Relaxed structures: Mg8Pt4Pd2ZnIn

In Mg8Pt4Pd2ZnIn, every In atom was replaced by Li, Cu or Au. Each began in the structure of Mg8Pt4Pd2ZnIn, and the atoms and the lattice relaxed within its symmetry.

Mg8Pt4Pd2ZnIn (P2/m), relaxed in r2SCAN (our DFT code):
{"group": "P2/m", "cell": {"a": 7.821, "b": 4.509, "c": 7.857, "beta": 109.59}, "sites": [["In", "1g", 0.5, 0, 0.5], ["Mg", "2m", 0.1122, 0, 0.3634], ["Mg", "2m", 0.3677, 0, 0.1083], ["Mg", "2n", 0.1255, 0.5, 0.8834], ["Mg", "2n", 0.3697, 0.5, 0.6402], ["Pd", "1a", 0, 0, 0], ["Pd", "1e", 0.5, 0.5, 0], ["Pt", "2m", 0.2492, 0, 0.7429], ["Pt", "2n", 0.2556, 0.5, 0.2601], ["Zn", "1f", 0, 0.5, 0.5]]}

Mg8Pt4Pd2ZnIn (P2/m), relaxed in BEEF-vdW (VASP):
{"group": "P2/m", "cell": {"a": 7.958, "b": 4.578, "c": 7.995, "beta": 109.65}, "sites": [["In", "1g", 0.5, 0, 0.5], ["Mg", "2m", 0.1119, 0, 0.3632], ["Mg", "2m", 0.3679, 0, 0.1083], ["Mg", "2n", 0.1258, 0.5, 0.8836], ["Mg", "2n", 0.3697, 0.5, 0.6405], ["Pd", "1a", 0, 0, 0], ["Pd", "1e", 0.5, 0.5, 0], ["Pt", "2m", 0.2492, 0, 0.7428], ["Pt", "2n", 0.2557, 0.5, 0.2605], ["Zn", "1f", 0, 0.5, 0.5]]}

Mg8Pt4Pd2LiZn (P2/m), relaxed in PBEsol (our DFT code):
{"group": "P2/m", "cell": {"a": 7.725, "b": 4.453, "c": 7.756, "beta": 109.42}, "sites": [["Li", "1g", 0.5, 0, 0.5], ["Mg", "2m", 0.1244, 0, 0.3705], ["Mg", "2m", 0.374, 0, 0.1195], ["Mg", "2n", 0.1279, 0.5, 0.881], ["Mg", "2n", 0.3782, 0.5, 0.63], ["Pd", "1a", 0, 0, 0], ["Pd", "1e", 0.5, 0.5, 0], ["Pt", "2m", 0.2469, 0, 0.745], ["Pt", "2n", 0.2491, 0.5, 0.254], ["Zn", "1f", 0, 0.5, 0.5]]}

Mg8Pt4Pd2LiZn (P2/m), relaxed in BEEF-vdW (VASP):
{"group": "P2/m", "cell": {"a": 7.86, "b": 4.538, "c": 7.892, "beta": 109.26}, "sites": [["Li", "1g", 0.5, 0, 0.5], ["Mg", "2m", 0.1242, 0, 0.37], ["Mg", "2m", 0.3738, 0, 0.1192], ["Mg", "2n", 0.1282, 0.5, 0.8815], ["Mg", "2n", 0.3785, 0.5, 0.6304], ["Pd", "1a", 0, 0, 0], ["Pd", "1e", 0.5, 0.5, 0], ["Pt", "2m", 0.2476, 0, 0.7428], ["Pt", "2n", 0.2511, 0.5, 0.2571], ["Zn", "1f", 0, 0.5, 0.5]]}

Mg8Pt4Pd2LiZn (P2/m), relaxed in HSE06 (our DFT code):
{"group": "P2/m", "cell": {"a": 7.754, "b": 4.481, "c": 7.8, "beta": 109.21}, "sites": [["Li", "1g", 0.5, 0, 0.5], ["Mg", "2m", 0.1251, 0, 0.3695], ["Mg", "2m", 0.3741, 0, 0.1187], ["Mg", "2n", 0.1291, 0.5, 0.8828], ["Mg", "2n", 0.3797, 0.5, 0.6312], ["Pd", "1a", 0, 0, 0], ["Pd", "1e", 0.5, 0.5, 0], ["Pt", "2m", 0.2459, 0, 0.7434], ["Pt", "2n", 0.2485, 0.5, 0.2555], ["Zn", "1f", 0, 0.5, 0.5]]}

Mg8Pt4Pd2ZnCu (P2/m), relaxed in PBEsol (our DFT code):
{"group": "P2/m", "cell": {"a": 7.73, "b": 4.418, "c": 7.741, "beta": 110.07}, "sites": [["Cu", "1g", 0.5, 0, 0.5], ["Mg", "2m", 0.1287, 0, 0.372], ["Mg", "2m", 0.3762, 0, 0.124], ["Mg", "2n", 0.1274, 0.5, 0.8806], ["Mg", "2n", 0.38, 0.5, 0.6274], ["Pd", "1a", 0, 0, 0], ["Pd", "1e", 0.5, 0.5, 0], ["Pt", "2m", 0.246, 0, 0.7448], ["Pt", "2n", 0.2505, 0.5, 0.2542], ["Zn", "1f", 0, 0.5, 0.5]]}

Mg8Pt4Pd2ZnCu (P2/m), relaxed in BEEF-vdW (VASP):
{"group": "P2/m", "cell": {"a": 7.853, "b": 4.521, "c": 7.866, "beta": 109.47}, "sites": [["Cu", "1g", 0.5, 0, 0.5], ["Mg", "2m", 0.1283, 0, 0.3715], ["Mg", "2m", 0.3758, 0, 0.1234], ["Mg", "2n", 0.128, 0.5, 0.8811], ["Mg", "2n", 0.3805, 0.5, 0.628], ["Pd", "1a", 0, 0, 0], ["Pd", "1e", 0.5, 0.5, 0], ["Pt", "2m", 0.2462, 0, 0.7435], ["Pt", "2n", 0.25, 0.5, 0.2555], ["Zn", "1f", 0, 0.5, 0.5]]}

Mg8Pt4Pd2ZnCu (P2/m), relaxed in HSE06 (our DFT code):
{"group": "P2/m", "cell": {"a": 7.757, "b": 4.459, "c": 7.775, "beta": 109.54}, "sites": [["Cu", "1g", 0.5, 0, 0.5], ["Mg", "2m", 0.1282, 0, 0.3706], ["Mg", "2m", 0.3757, 0, 0.1224], ["Mg", "2n", 0.1285, 0.5, 0.8824], ["Mg", "2n", 0.3812, 0.5, 0.629], ["Pd", "1a", 0, 0, 0], ["Pd", "1e", 0.5, 0.5, 0], ["Pt", "2m", 0.2456, 0, 0.7432], ["Pt", "2n", 0.2494, 0.5, 0.2555], ["Zn", "1f", 0, 0.5, 0.5]]}

Mg8Pt4Pd2ZnAu (P2/m), relaxed in PBEsol (our DFT code):
{"group": "P2/m", "cell": {"a": 7.777, "b": 4.444, "c": 7.781, "beta": 110.06}, "sites": [["Au", "1g", 0.5, 0, 0.5], ["Mg", "2m", 0.1241, 0, 0.37], ["Mg", "2m", 0.3742, 0, 0.1199], ["Mg", "2n", 0.1272, 0.5, 0.8809], ["Mg", "2n", 0.3776, 0.5, 0.631], ["Pd", "1a", 0, 0, 0], ["Pd", "1e", 0.5, 0.5, 0], ["Pt", "2m", 0.245, 0, 0.7462], ["Pt", "2n", 0.2478, 0.5, 0.2521], ["Zn", "1f", 0, 0.5, 0.5]]}

Mg8Pt4Pd2ZnAu (P2/m), relaxed in BEEF-vdW (VASP):
{"group": "P2/m", "cell": {"a": 7.913, "b": 4.546, "c": 7.914, "beta": 109.66}, "sites": [["Au", "1g", 0.5, 0, 0.5], ["Mg", "2m", 0.1239, 0, 0.3697], ["Mg", "2m", 0.3739, 0, 0.1195], ["Mg", "2n", 0.1278, 0.5, 0.8813], ["Mg", "2n", 0.3781, 0.5, 0.6315], ["Pd", "1a", 0, 0, 0], ["Pd", "1e", 0.5, 0.5, 0], ["Pt", "2m", 0.2442, 0, 0.7455], ["Pt", "2n", 0.2464, 0.5, 0.2524], ["Zn", "1f", 0, 0.5, 0.5]]}

Mg8Pt4Pd2ZnAu (P2/m), relaxed in HSE06 (our DFT code):
{"group": "P2/m", "cell": {"a": 7.81, "b": 4.481, "c": 7.812, "beta": 109.72}, "sites": [["Au", "1g", 0.5, 0, 0.5], ["Mg", "2m", 0.1241, 0, 0.3685], ["Mg", "2m", 0.3739, 0, 0.1188], ["Mg", "2n", 0.1281, 0.5, 0.8826], ["Mg", "2n", 0.379, 0.5, 0.6325], ["Pd", "1a", 0, 0, 0], ["Pd", "1e", 0.5, 0.5, 0], ["Pt", "2m", 0.2442, 0, 0.7445], ["Pt", "2n", 0.2475, 0.5, 0.2538], ["Zn", "1f", 0, 0.5, 0.5]]}
